Relaxed structures: Zn5S4Se

Films of Zn5S4Se with (11-20) faces were cut to different thicknesses. Each has the bulk's composition, and bare surfaces. Indices refer to the conventional cell of the ordered crystal (R3m). The in-plane lattice was held at the bulk's, and all atoms relaxed.

The (11-20) surface of Zn5S4Se (R3m), 3.8 Å film, relaxed in PBEsol (VASP):
20
Lattice="15.8189 0 0 -0.9252 6.5612 0 0 0 14.913" pbc="T T F"
Se 1.777 3.519 6.159
S 8.553 0.186 6.418
S 5.177 1.824 6.384
S 11.365 2.694 6.371
S 14.142 5.218 6.418
Zn 9.305 2.188 7.121
Zn -0.409 3.475 7.083
Zn 6.442 0.151 7.197
Zn 3.059 1.789 7.172
Zn 12.105 4.654 7.193
Zn 12.567 1.374 7.72
Zn 5.98 3.432 7.716
Zn 2.597 5.07 7.741
Zn 0.053 0.194 7.83
Zn 8.842 5.469 7.792
S 14.605 1.938 8.495
S 8.09 3.467 8.495
S 4.714 5.104 8.529
S 10.903 5.975 8.542
Se 2.24 0.239 8.754

The (11-20) surface of Zn5S4Se (R3m), 5.7 Å film, relaxed in PBEsol (VASP):
30
Lattice="15.8189 0 0 -0.9252 6.5612 0 0 0 16.8259" pbc="T T F"
Se 1.865 3.75 6.226
S 8.651 0 6.424
S 5.303 1.956 6.39
S 11.472 2.572 6.39
S 14.138 5.381 6.421
Zn 3.106 1.837 6.836
Zn 6.466 0.12 6.919
Zn 9.345 2.087 6.893
Zn -0.402 3.576 6.874
Zn 12.073 4.66 6.921
Se 2.201 0.285 8.413
Zn 12.293 1.742 8.413
S 14.631 2.051 8.413
Zn 5.851 2.983 8.413
S 8.175 3.358 8.413
Zn 2.461 4.71 8.413
S 4.78 5.099 8.413
Zn 8.553 5.676 8.413
S 10.903 5.971 8.413
Zn 14.637 6.463 8.413
Zn 6.466 0.12 9.907
Zn 9.345 2.087 9.933
Zn 12.073 4.66 9.905
Zn 3.106 1.837 9.989
Zn -0.402 3.576 9.952
S 8.651 0 10.402
S 5.303 1.956 10.436
S 11.472 2.572 10.436
S 14.138 5.381 10.405
Se 1.865 3.75 10.6

The (11-20) surface of Zn5S4Se (R3m), 7.7 Å film, relaxed in PBEsol (VASP):
40
Lattice="15.8189 0 0 -0.9252 6.5612 0 0 0 18.7389" pbc="T T F"
Se 1.858 3.696 6.122
S 8.655 0.059 6.429
S 5.305 1.932 6.369
S 11.458 2.626 6.366
S 14.16 5.346 6.431
Zn 3.121 1.855 6.901
Zn -0.361 3.569 6.941
Zn 6.494 0.151 7.028
Zn 9.367 2.119 6.985
Zn 12.111 4.66 7.038
Zn 2.507 4.754 8.204
Zn 12.323 1.719 8.291
Zn 5.867 3.033 8.302
Zn 8.614 5.676 8.319
Zn 14.718 6.499 8.322
S 14.639 2.043 8.43
Se 2.253 0.302 8.47
S 8.178 3.383 8.455
S 4.798 5.118 8.463
S 10.937 5.979 8.48
S 8.641 0.102 10.283
S 5.26 1.838 10.276
S 11.399 2.698 10.259
Se 1.791 3.582 10.268
S 14.177 5.324 10.309
Zn 9.076 2.395 10.42
Zn 15.181 3.218 10.416
Zn 11.86 5 10.448
Zn 5.404 6.313 10.437
Zn 2.969 1.473 10.535
Zn 12.574 1.38 11.701
Zn 6.032 3.432 11.711
Zn 0.102 0.288 11.798
Zn 2.658 5.136 11.838
Zn 8.904 5.4 11.754
S 14.622 2.065 12.308
S 8.193 3.34 12.31
S 4.842 5.212 12.37
S 10.995 5.907 12.373
Se 2.321 0.416 12.617
